Triclinic Mg7FeGe4O16 from first principles

The starting structure is that of Mg7FeSi4O16 (P-1), with Si replaced by Ge.

VASP relaxed the atoms and the lattice in PBE+U, with PBE PAW potentials (O, Mg, Fe_pv, Ge_d), a 520 eV cutoff, Gaussian smearing of 0.05 eV, U = 5.3 eV on Fe d and 5×4×2 k-points along the computed cell's own vectors. r2SCAN was run once at that geometry, with no U, from the same starting spins. The spins are collinear and spin–orbit coupling is left out, so no moment has an orbital part. An atom's moment is the part within a sphere round it, so the atoms' moments needn't add up to the cell's. In a test, such moments on V to Ni lay typically 0.2 to 0.4 μB from measured ordered moments.

Computing times, on virtual CPUs of a shared Intel Xeon server
Method | k-points | Work | Runs | Total CPU time
PBE+U (VASP) | 5×4×2 | 1 cell of 28 atoms, relaxed | 2 | 2 h
r2SCAN (VASP) | 5×4×2 | 1 cell of 28 atoms, fixed geometry | 1 | 84 min
A total includes any relaxation, mostly from another method's geometry, and further runs for band edges, spin states, other properties or references, whose cells and meshes can differ.

The PBE+U formation energy is against the pure elements, each relaxed by the same method but with no U on Fe. It includes the fitted corrections of Wang et al. (2021) that the Materials Project uses: −0.687 eV for each O and −2.256 eV for each Fe. In a test on known compounds, such values lay typically 0.05 eV per atom from measured enthalpies, and over 0.18 in one case of ten. It doesn't show whether the crystal is stable against other compounds.

Property | Method and value
Net spin moment of the 28-atom cell | PBE+U gives 4.00 μB, r2SCAN gives 4.00 μB
Formation energy | PBE+U gives −2.623 eV/atom
Volume | PBE+U gives 11.35 Å³ per atom

In PBE+U the state given has parallel spins, and a gap at the computed k-points. Its spins started with sizes of 5 μB on Fe. The crystal was relaxed from a start with parallel spins. No other order was tried, so the true one is left open. The relaxation kept the symmetry of the atoms and their starting spins. Any distortions of under 0.02 Å were then averaged out.

The crystal is triclinic, P-1 (No. 2), with a = 4.984 Å, b = 6.101 Å, c = 10.455 Å, α = 89.9°, β = 89.9°, γ = 89.8°. These and the sites are of the conventional cell, and the computed one has 28 atoms.

Element | Site | Position | Spin moment in PBE+U (μB) | Spin moment in r2SCAN (μB)
O | 2i | 0.2110, 0.7499, 0.0914 | 0.00 | 0.00
O | 2i | 0.2204, 0.2446, 0.5593 | 0.02 | 0.04
O | 2i | 0.2667, 0.0215, 0.8359 | 0.00 | 0.00
O | 2i | 0.7322, 0.5208, 0.1639 | 0.00 | 0.00
O | 2i | 0.7093, 0.2470, 0.4052 | 0.02 | 0.04
O | 2i | 0.2691, 0.2490, 0.0598 | 0.00 | 0.00
O | 2i | 0.2360, 0.0177, 0.3348 | 0.00 | 0.00
O | 2i | 0.2261, 0.4742, 0.3308 | 0.02 | 0.04
Mg | 1a | 0, 0, 0 | 0.00 | 0.00
Mg | 2i | 0.0075, 0.7495, 0.2749 | 0.00 | 0.00
Mg | 1c | 0, 1/2, 0 | 0.00 | 0.00
Mg | 1f | 1/2, 0, 1/2 | 0.00 | 0.00
Mg | 2i | 0.5051, 0.2498, 0.2226 | 0.00 | 0.00
Fe | 1h | 1/2, 1/2, 1/2 | 3.74 | 3.64
Ge | 2i | 0.0629, 0.2460, 0.4036 | 0.00 | 0.00
Ge | 2i | 0.5636, 0.7504, 0.0941 | 0.00 | 0.00